Relaxed structures: SnSCNF

In SnSCNF, a fraction x of the S atoms was replaced by Se. Every composition used one cell of 20 atoms with 4 of these sites, and the atoms and the lattice relaxed.

SnSCNF (Pnma), relaxed in r2SCAN+rVV10 (VASP):
{"group": "Pnma", "cell": {"a": 7.603, "b": 4.291, "c": 11.815}, "sites": [["C", "4c", 0.0672, 0.75, 0.6078], ["F", "4c", 0.0794, 0.75, 0.9728], ["N", "4c", 0.1844, 0.75, 0.5424], ["S", "4c", 0.0866, 0.25, 0.2984], ["Sn", "4c", 0.1338, 0.25, 0.8975]]}

SnSCNF (Pnma), relaxed in rev-vdW-DF2 (VASP):
{"group": "Pnma", "cell": {"a": 7.706, "b": 4.315, "c": 11.728}, "sites": [["C", "4c", 0.0631, 0.75, 0.6111], ["F", "4c", 0.0843, 0.75, 0.9757], ["N", "4c", 0.1779, 0.75, 0.5441], ["S", "4c", 0.0877, 0.25, 0.2921], ["Sn", "4c", 0.1368, 0.25, 0.8965]]}

SnSCNF (Pnma), relaxed in optPBE-vdW (VASP):
{"group": "Pnma", "cell": {"a": 7.796, "b": 4.37, "c": 12.029}, "sites": [["C", "4c", 0.0665, 0.75, 0.6113], ["F", "4c", 0.0831, 0.75, 0.9751], ["N", "4c", 0.1801, 0.75, 0.5458], ["S", "4c", 0.0833, 0.25, 0.2944], ["Sn", "4c", 0.1379, 0.25, 0.8999]]}

Sn4SeS3C4N4F4 (Pm), relaxed in r2SCAN+rVV10 (VASP):
{"group": "Pm", "cell": {"a": 7.64, "b": 4.293, "c": 11.929, "beta": 90.13}, "sites": [["C", "1a", 0.4294, 0, 0.1039], ["C", "1a", 0.9292, 0, 0.3946], ["C", "1b", 0.0653, 0.5, 0.6111], ["C", "1b", 0.5709, 0.5, 0.8924], ["F", "1a", 0.4164, 0, 0.4763], ["F", "1a", 0.9258, 0, 0.0208], ["F", "1b", 0.0824, 0.5, 0.9647], ["F", "1b", 0.577, 0.5, 0.5274], ["N", "1a", 0.3151, 0, 0.0378], ["N", "1a", 0.8116, 0, 0.4586], ["N", "1b", 0.1846, 0.5, 0.5484], ["N", "1b", 0.6858, 0.5, 0.9587], ["S", "1a", 0.0832, 0, 0.3026], ["S", "1b", 0.4197, 0.5, 0.798], ["S", "1b", 0.909, 0.5, 0.7016], ["Se", "1a", 0.5952, 0, 0.2084], ["Sn", "1a", 0.1339, 0, 0.8917], ["Sn", "1a", 0.6317, 0, 0.6026], ["Sn", "1b", 0.3605, 0.5, 0.4018], ["Sn", "1b", 0.8735, 0.5, 0.0985]]}

Sn4SeS3C4N4F4 (Pm), relaxed in rev-vdW-DF2 (VASP):
{"group": "Pm", "cell": {"a": 7.753, "b": 4.315, "c": 11.803, "beta": 90.05}, "sites": [["C", "1a", 0.4327, 0, 0.1074], ["C", "1a", 0.9352, 0, 0.3899], ["C", "1b", 0.0612, 0.5, 0.6145], ["C", "1b", 0.5655, 0.5, 0.8893], ["F", "1a", 0.4119, 0, 0.48], ["F", "1a", 0.9198, 0, 0.0185], ["F", "1b", 0.0872, 0.5, 0.9682], ["F", "1b", 0.5834, 0.5, 0.5239], ["N", "1a", 0.3207, 0, 0.0399], ["N", "1a", 0.8194, 0, 0.4553], ["N", "1b", 0.1781, 0.5, 0.55], ["N", "1b", 0.6771, 0.5, 0.9577], ["S", "1a", 0.0869, 0, 0.2951], ["S", "1b", 0.4183, 0.5, 0.7913], ["S", "1b", 0.9079, 0.5, 0.7083], ["Se", "1a", 0.5955, 0, 0.2158], ["Sn", "1a", 0.1358, 0, 0.8908], ["Sn", "1a", 0.6359, 0, 0.6034], ["Sn", "1b", 0.3587, 0.5, 0.4004], ["Sn", "1b", 0.8687, 0.5, 0.1002]]}

Sn4SeS3C4N4F4 (Pm), relaxed in optPBE-vdW (VASP):
{"group": "Pm", "cell": {"a": 7.844, "b": 4.37, "c": 12.106, "beta": 90.01}, "sites": [["C", "1a", 0.4292, 0, 0.1074], ["C", "1a", 0.9323, 0, 0.39], ["C", "1b", 0.0649, 0.5, 0.6145], ["C", "1b", 0.5687, 0.5, 0.8891], ["F", "1a", 0.4137, 0, 0.4793], ["F", "1a", 0.9207, 0, 0.0192], ["F", "1b", 0.0854, 0.5, 0.9677], ["F", "1b", 0.5823, 0.5, 0.5247], ["N", "1a", 0.3182, 0, 0.0416], ["N", "1a", 0.8176, 0, 0.4538], ["N", "1b", 0.1806, 0.5, 0.5516], ["N", "1b", 0.6792, 0.5, 0.9558], ["S", "1a", 0.0829, 0, 0.2975], ["S", "1b", 0.4225, 0.5, 0.7936], ["S", "1b", 0.9125, 0.5, 0.7059], ["Se", "1a", 0.5914, 0, 0.213], ["Sn", "1a", 0.1361, 0, 0.8944], ["Sn", "1a", 0.6372, 0, 0.6], ["Sn", "1b", 0.358, 0.5, 0.4038], ["Sn", "1b", 0.8666, 0.5, 0.0971]]}

Sn2SeSC2N2F2 (Pmn21), relaxed in rev-vdW-DF2 (VASP):
{"group": "Pmn2_1", "cell": {"a": 4.316, "b": 7.799, "c": 11.892}, "sites": [["C", "2a", 0, 0.1832, 0.1094], ["C", "2a", 0, 0.6842, 0.3893], ["F", "2a", 0, 0.1707, 0.4817], ["F", "2a", 0, 0.6592, 0.0275], ["N", "2a", 0, 0.0708, 0.0425], ["N", "2a", 0, 0.5702, 0.4544], ["S", "2a", 0, 0.331, 0.2057], ["Se", "2a", 0, 0.8496, 0.2841], ["Sn", "2a", 0, 0.3898, 0.6054], ["Sn", "2a", 0, 0.8805, 0.9]]}

Sn2SeSC2N2F2 (Pmn21), relaxed in optPBE-vdW (VASP):
{"group": "Pmn2_1", "cell": {"a": 4.371, "b": 7.88, "c": 12.207}, "sites": [["C", "2a", 0, 0.1806, 0.1092], ["C", "2a", 0, 0.6804, 0.3895], ["F", "2a", 0, 0.1712, 0.4808], ["F", "2a", 0, 0.6617, 0.0284], ["N", "2a", 0, 0.0693, 0.0439], ["N", "2a", 0, 0.5674, 0.453], ["S", "2a", 0, 0.3273, 0.2032], ["Se", "2a", 0, 0.8454, 0.2871], ["Sn", "2a", 0, 0.3897, 0.602], ["Sn", "2a", 0, 0.8825, 0.9031]]}

Sn4Se3SC4N4F4 (Pm), relaxed in rev-vdW-DF2 (VASP):
{"group": "Pm", "cell": {"a": 7.839, "b": 4.32, "c": 11.954, "beta": 90.1}, "sites": [["C", "1a", 0.4327, 0, 0.1105], ["C", "1a", 0.9353, 0, 0.3868], ["C", "1b", 0.0678, 0.5, 0.6103], ["C", "1b", 0.5703, 0.5, 0.894], ["F", "1a", 0.4098, 0, 0.4731], ["F", "1a", 0.918, 0, 0.0257], ["F", "1b", 0.0859, 0.5, 0.9778], ["F", "1b", 0.5829, 0.5, 0.514], ["N", "1a", 0.3216, 0, 0.0439], ["N", "1a", 0.8208, 0, 0.4513], ["N", "1b", 0.1828, 0.5, 0.5468], ["N", "1b", 0.68, 0.5, 0.9617], ["S", "1a", 0.0854, 0, 0.2932], ["Se", "1a", 0.5943, 0, 0.2173], ["Se", "1b", 0.4106, 0.5, 0.786], ["Se", "1b", 0.901, 0.5, 0.7131], ["Sn", "1a", 0.1341, 0, 0.8978], ["Sn", "1a", 0.635, 0, 0.5962], ["Sn", "1b", 0.3609, 0.5, 0.3948], ["Sn", "1b", 0.8707, 0.5, 0.1057]]}

Sn4Se3SC4N4F4 (Pm), relaxed in optPBE-vdW (VASP):
{"group": "Pm", "cell": {"a": 7.919, "b": 4.375, "c": 12.275, "beta": 90.08}, "sites": [["C", "1a", 0.4292, 0, 0.1103], ["C", "1a", 0.9324, 0, 0.3872], ["C", "1b", 0.071, 0.5, 0.6097], ["C", "1b", 0.5731, 0.5, 0.8943], ["F", "1a", 0.412, 0, 0.472], ["F", "1a", 0.9193, 0, 0.0266], ["F", "1b", 0.084, 0.5, 0.9769], ["F", "1b", 0.5817, 0.5, 0.5153], ["N", "1a", 0.3193, 0, 0.0453], ["N", "1a", 0.8193, 0, 0.4504], ["N", "1b", 0.1847, 0.5, 0.5476], ["N", "1b", 0.6817, 0.5, 0.9603], ["S", "1a", 0.0812, 0, 0.2957], ["Se", "1a", 0.5903, 0, 0.2144], ["Se", "1b", 0.4141, 0.5, 0.7889], ["Se", "1b", 0.905, 0.5, 0.7102], ["Sn", "1a", 0.1348, 0, 0.9009], ["Sn", "1a", 0.6366, 0, 0.5933], ["Sn", "1b", 0.3608, 0.5, 0.3981], ["Sn", "1b", 0.8695, 0.5, 0.1025]]}

SnSeCNF (Pnma), relaxed in rev-vdW-DF2 (VASP):
{"group": "Pnma", "cell": {"a": 7.89, "b": 4.322, "c": 12.012}, "sites": [["C", "4c", 0.0688, 0.75, 0.61], ["F", "4c", 0.0857, 0.75, 0.9786], ["N", "4c", 0.1806, 0.75, 0.5448], ["Se", "4c", 0.0936, 0.25, 0.2851], ["Sn", "4c", 0.1336, 0.25, 0.8981]]}

SnSeCNF (Pnma), relaxed in optPBE-vdW (VASP):
{"group": "Pnma", "cell": {"a": 7.958, "b": 4.378, "c": 12.355}, "sites": [["C", "4c", 0.0718, 0.75, 0.6091], ["F", "4c", 0.0836, 0.75, 0.977], ["N", "4c", 0.1824, 0.75, 0.5455], ["Se", "4c", 0.0898, 0.25, 0.2884], ["Sn", "4c", 0.1342, 0.25, 0.9011]]}
